Computed properties of HfZrGe2Si2N8 (Pm)

HfZrGe2Si2N8 was derived from SnGe3Si2N8 (Pm; itself made from Si3N4 by substitution) by replacing Sn by Hf, then replacing 33.3% of the Ge by Zr in an ordered pattern.

Method
VASP relaxed the cell in PBE, with PBE PAW potentials (N, Si, Ge_d, Zr_sv, Hf_pv), a 520 eV cutoff, Gaussian smearing of 0.02 eV. That geometry also served for the hybrid PBE0@PBE (GPAW). A copy was also relaxed with the machine-learned potential PET-OMat-S+D3(BJ).

Computing times, on virtual CPUs of a shared server
Method | k-points | One run
PBE (VASP) | 4×8×4 | not given
mBJ (VASP) | 4×8×4 | not given
PBE0@PBE (GPAW) | 2×5×2 | 4.2 min on 4 CPUs
PET-OMat-S+D3(BJ) | n/a | under 1 s on 1 CPU
One run is the wall time to compute the 14-atom cell from scratch, at fixed geometry with those k-points, plus any analysis of its bands, orbitals and charges, which differs between methods.

A machine-learned potential finds that this structure, once disturbed, distorts and gains at least 37 meV per atom.

Properties
Method | Band gap (eV) | Formation energy (eV/atom) | Volume per atom (Å³) | Harmonic-mean electron mass (m_e)
PBE | 2.01 | −0.753 | 13.44 | 0.383
PBE0@PBE | 3.92 | n/a | n/a | n/a
PET-OMat-S+D3(BJ) | n/a | −0.882 | 13.10 | n/a

In PBE the gap is nearly direct; the valence edge is mainly N p. In GPAW, PBE gives a formation energy of −0.689 eV/atom.

Stability
At 0 K, PET-OMat-S+D3(BJ) finds it unstable against strain.

Structure
The crystal is monoclinic (Pm). Its primitive cell in POSCAR format:
HfZrGe2Si2N8
1.0
8.2543 0 0.1301
0 3.1474 0
-3.9984 0 7.1809
N Si Zr Ge Hf
8 2 1 2 1
Direct
0.3255 0 0.6505
0.6613 0.5 0.3334
0.3576 0 0.0611
0.9899 0.5 0.6824
0.2996 0.5 0.3166
0.6932 0 0.6378
0.6947 0.5 0.9949
0.9768 0 0.3174
0.7513 0.5 0.5724
0.4212 0.5 0.1876
0.1606 0 0.7723
0.233 0 0.3974
0.835 0.5 0.248
0.6004 0 0.8284